Computed properties of Mn2AlPb (I4mm)

Mn2AlPb was built from Mn2GaGe (I4mm) by replacing Ga by Al, then replacing Ge by Pb.

Our DFT code relaxed the cell in r2SCAN, with our DFT code's soft PAW datasets, plane waves to 500 eV, Gaussian smearing of 0.1 eV. A copy was also relaxed with the hybrid HSE06 (our DFT code), PBEsol (our DFT code) and the machine-learned potential PET-OMat-S.

Computing times, on virtual CPUs of a shared AMD EPYC server
Method | k-points | One run
r2SCAN (our DFT code) | 14×14×14 | 78 s on 1 CPU
r2SCAN (VASP) | 14×14×14 | not given
PBEsol (our DFT code) | 14×14×14 | 44 s on 1 CPU
r2SCAN+rVV10 (VASP) | 14×14×14 | not given
OFR2 (VASP) | 14×14×14 | not given
HSE12s (our DFT code) | 11×11×11 | 1.9 min on 8 CPUs
HSE06 (our DFT code) | 11×11×11 | 50 s on 8 CPUs
PET-OMat-S | n/a | under 1 s on 1 CPU
One run is the wall time to compute the 4-atom cell from scratch, at fixed geometry with those k-points, plus any analysis of its bands, orbitals and charges, which differs between methods.

The properties listed below are for a state with no moment on Mn. The formation energy's elemental references include antiferromagnetic fcc Mn. The Fermi velocity is from interpolated bands, which at times puts it 10 to 20% too low. HSE06 tends to make a metal's bands too wide and its moments too large, so a GGA is often nearer to measurement. The density of states is a broadened average over interpolated bands, and can be 20% or more from the value at the Fermi level itself.

Tetragonal, I4mm (No. 107), with a = 2.909 Å, c = 15.044 Å
Mn 2a (0, 0, 0.9977), 2a (0, 0, 0.5784)
Al 2a (0, 0, 0.4008)
Pb 2a (0, 0, 0.2099)

Property | r2SCAN | HSE06 | PBEsol | PET-OMat-S
Formation energy (eV/atom) | 0.393 | 1.154 | 0.154 | 0.134
Volume per atom (Å³) | 15.92 | 15.71 | 15.68 | 17.25
Bulk modulus (GPa) | n/a | 122 | 125 | 48
Density of states at E_F (states/eV per atom) | 0.72 | 0.44 | 0.78 | n/a
Shear modulus (GPa) | n/a | 79 | 69 | 46
Debye temperature from elasticity (K) | n/a | 389 | 363 | 299
Highest phonon at Γ (cm⁻¹) | 384 | 393 | 380 | 319
Mean Fermi velocity (10⁵ m/s) | 2.0 | 2.7 | 1.7 | n/a

It has no band gap in r2SCAN, and the states at the Fermi level are mainly Mn d. It has none in HSE12s or HSE06 either. The hybrid HSE12s in our DFT code disagrees on the mean Fermi velocity, giving 4.0 × 10⁵ m/s. RPA@r2SCAN in the program VASP has no result, as it didn't converge within the allowed steps.

At 0 K, r2SCAN finds no imaginary vibration at the zone centre. In r2SCAN it is unstable against its elements.